Relaxed structures: VNbO4

In VNbO4, every V atom was replaced by Al, Sc or Lu. Each began in the structure of VNbO4, and the atoms and the lattice relaxed within its symmetry.

LuNbO4 (P-4m2), held on the lattice of VNbO4, relaxed in PBE (VASP):
{"group": "P-4m2", "cell": {"a": 3.454, "c": 5.162}, "sites": [["Lu", "1a", 0, 0, 0], ["Nb", "1c", 0.5, 0.5, 0.5], ["O", "2g", 0, 0.5, 0.3078], ["O", "2g", 0, 0.5, 0.7642]]}
